Relaxed structures: Ca3Ga2Ge2

Films of Ca3Ga2Ge2 were cut with (010) or (100) faces. Each has the bulk's composition, and bare surfaces. Indices refer to the conventional cell of the ordered crystal (Immm). The in-plane lattice was held at the bulk's, and all atoms relaxed.

The (100) surface of Ca3Ga2Ge2 (Immm), 10.1 Å film, relaxed in r2SCAN:
35
Lattice="18.2346 0 0 0 4.5144 0 0 0 21.1084" pbc="T T F"
Ca 9.117 2.257 6.314
Ca 3.463 0 6.419
Ge 6.618 0 6.423
Ge 11.617 0 6.423
Ca 14.771 0 6.419
Ga 1.211 2.257 6.384
Ga 17.024 2.257 6.384
Ca 0 0 8.481
Ga 7.914 0 8.469
Ga 10.32 0 8.469
Ge 2.602 2.257 8.499
Ca 5.799 2.257 8.466
Ca 12.435 2.257 8.466
Ge 15.633 2.257 8.499
Ca 3.396 0 10.554
Ge 6.532 0 10.554
Ge 11.702 0 10.554
Ca 14.839 0 10.554
Ga 1.199 2.257 10.554
Ca 9.117 2.257 10.554
Ga 17.036 2.257 10.554
Ca 0 0 12.627
Ga 7.914 0 12.639
Ga 10.32 0 12.639
Ge 2.602 2.257 12.609
Ca 5.799 2.257 12.643
Ca 12.435 2.257 12.643
Ge 15.633 2.257 12.609
Ca 3.463 0 14.69
Ge 6.618 0 14.685
Ge 11.617 0 14.685
Ca 14.771 0 14.69
Ga 1.211 2.257 14.724
Ga 17.024 2.257 14.724
Ca 9.117 2.257 14.794

The (100) surface of Ca3Ga2Ge2 (Immm), 10.1 Å film, relaxed in PBEsol:
35
Lattice="18.1811 0 0 0 4.4456 0 0 0 21.1084" pbc="T T F"
Ca 9.091 2.223 6.34
Ge 6.599 0 6.415
Ge 11.582 0 6.415
Ga 1.214 2.223 6.393
Ga 16.968 2.223 6.393
Ca 3.461 0 6.462
Ca 14.72 0 6.462
Ca 0 0 8.501
Ga 7.889 0 8.48
Ga 10.292 0 8.48
Ge 2.607 2.223 8.51
Ca 5.774 2.223 8.486
Ca 12.407 2.223 8.486
Ge 15.574 2.223 8.51
Ca 3.388 0 10.554
Ge 6.512 0 10.554
Ge 11.669 0 10.554
Ca 14.793 0 10.554
Ga 1.201 2.223 10.554
Ca 9.091 2.223 10.554
Ga 16.98 2.223 10.554
Ca 0 0 12.607
Ga 7.889 0 12.628
Ga 10.292 0 12.628
Ge 2.607 2.223 12.599
Ca 5.774 2.223 12.623
Ca 12.407 2.223 12.623
Ge 15.574 2.223 12.599
Ca 3.461 0 14.647
Ca 14.72 0 14.647
Ge 6.599 0 14.694
Ge 11.582 0 14.694
Ga 1.214 2.223 14.716
Ga 16.968 2.223 14.716
Ca 9.091 2.223 14.768
